Relaxed structures: MnPdP

One point defect at a time was put into MnPdP: P vacancy; Mn vacancy; Pd vacancy. The perfect cell has 24 atoms. Its lattice was held, and the atoms relaxed.

MnPdP (P4/nmm), spin-polarized, relaxed in r2SCAN:
{"group": "P4/nmm", "origin": 2, "cell": {"a": 3.674, "c": 5.921}, "sites": [["Mn", "2a", 0.25, 0.75, 0], ["P", "2c", 0.25, 0.25, 0.7691], ["Pd", "2c", 0.25, 0.25, 0.3764]]}

MnPdP (P4/nmm), spin-polarized, relaxed in PBEsol:
{"group": "P4/nmm", "origin": 2, "cell": {"a": 3.627, "c": 5.848}, "sites": [["Mn", "2a", 0.25, 0.75, 0], ["P", "2c", 0.25, 0.25, 0.7709], ["Pd", "2c", 0.25, 0.25, 0.3752]]}

A neutral P vacancy in MnPdP (P4/nmm), 24-atom cell, spin-polarized, relaxed in r2SCAN:
{"group": "I4mm", "cell": {"a": 7.348, "c": 11.841}, "sites": [["Mn", "8d", 0, 0.2451, 0.4982], ["Mn", "8d", 0, 0.2502, 0.9995], ["P", "2a", 0, 0, 0.8828], ["P", "4b", 0, 0.5, 0.3848], ["P", "8c", 0.2476, 0.2476, 0.1174], ["Pd", "2a", 0, 0, 0.185], ["Pd", "2a", 0, 0, 0.6859], ["Pd", "4b", 0, 0.5, 0.1909], ["Pd", "8c", 0.2476, 0.2476, 0.8123]]}

A neutral P vacancy in MnPdP (P4/nmm), 24-atom cell, spin-polarized, relaxed in PBEsol:
{"group": "I4mm", "cell": {"a": 7.253, "c": 11.696}, "sites": [["Mn", "8d", 0, 0.2435, 0.4978], ["Mn", "8d", 0, 0.2502, 0.9999], ["P", "2a", 0, 0, 0.8849], ["P", "4b", 0, 0.5, 0.3865], ["P", "8c", 0.2476, 0.2476, 0.1162], ["Pd", "2a", 0, 0, 0.1851], ["Pd", "2a", 0, 0, 0.6852], ["Pd", "4b", 0, 0.5, 0.1893], ["Pd", "8c", 0.2461, 0.2461, 0.813]]}

A neutral Mn vacancy in MnPdP (P4/nmm), 24-atom cell, spin-polarized, relaxed in r2SCAN:
{"group": "I-4m2", "cell": {"a": 7.348, "c": 11.841}, "sites": [["Mn", "2b", 0, 0, 0.5], ["Mn", "4f", 0, 0.5, 0.0019], ["Mn", "8g", 0.2428, 0.2428, 0], ["P", "8i", 0, 0.2417, 0.1164], ["P", "8i", 0, 0.2518, 0.6137], ["Pd", "8i", 0, 0.2414, 0.8113], ["Pd", "8i", 0, 0.2535, 0.3137]]}

A neutral Mn vacancy in MnPdP (P4/nmm), 24-atom cell, spin-polarized, relaxed in PBEsol:
{"group": "I-4m2", "cell": {"a": 7.253, "c": 11.696}, "sites": [["Mn", "2b", 0, 0, 0.5], ["Mn", "4f", 0, 0.5, 0.0032], ["Mn", "8g", 0.2441, 0.2441, 0], ["P", "8i", 0, 0.2434, 0.1138], ["P", "8i", 0, 0.2515, 0.612], ["Pd", "8i", 0, 0.2479, 0.811], ["Pd", "8i", 0, 0.2514, 0.3124]]}

A neutral Pd vacancy in MnPdP (P4/nmm), 24-atom cell, spin-polarized, relaxed in r2SCAN:
{"group": "I4mm", "cell": {"a": 7.348, "c": 11.841}, "sites": [["Mn", "8d", 0, 0.2491, 0.4986], ["Mn", "8d", 0, 0.251, 0.0006], ["P", "2a", 0, 0, 0.3767], ["P", "2a", 0, 0, 0.886], ["P", "4b", 0, 0.5, 0.3836], ["P", "8c", 0.2486, 0.2486, 0.1163], ["Pd", "2a", 0, 0, 0.6864], ["Pd", "4b", 0, 0.5, 0.1878], ["Pd", "8c", 0.2489, 0.2489, 0.8147]]}

A neutral Pd vacancy in MnPdP (P4/nmm), 24-atom cell, spin-polarized, relaxed in PBEsol:
{"group": "I4mm", "cell": {"a": 7.253, "c": 11.696}, "sites": [["Mn", "8d", 0, 0.2488, 0.4991], ["Mn", "8d", 0, 0.2511, 0], ["P", "2a", 0, 0, 0.3771], ["P", "2a", 0, 0, 0.8865], ["P", "4b", 0, 0.5, 0.3844], ["P", "8c", 0.2478, 0.2478, 0.1157], ["Pd", "2a", 0, 0, 0.6866], ["Pd", "4b", 0, 0.5, 0.1868], ["Pd", "8c", 0.2492, 0.2492, 0.8151]]}
